Relaxed structures: NbSiC2

In NbSiC2, every Nb atom was replaced by V, Zr or Ta. Each began in the structure of NbSiC2, and the atoms and the lattice relaxed within its symmetry.

VSiC2 (P3m1), spin-polarized, relaxed in PBEsol (VASP):
{"group": "P3m1", "cell": {"a": 3.098, "c": 5.233}, "sites": [["C", "1b", "1/3", "2/3", 0.1371], ["C", "1c", "2/3", "1/3", 0.6129], ["Si", "1b", "1/3", "2/3", 0.504], ["V", "1c", "2/3", "1/3", 0.996]]}

VSiC2 (P3m1), held on the lattice of NbSiC2, spin-polarized, relaxed in PBEsol (VASP):
{"group": "P3m1", "cell": {"a": 3.194, "c": 5.505}, "sites": [["C", "1b", "1/3", "2/3", 0.1372], ["C", "1c", "2/3", "1/3", 0.6131], ["Si", "1b", "1/3", "2/3", 0.5029], ["V", "1c", "2/3", "1/3", 0.9968]]}
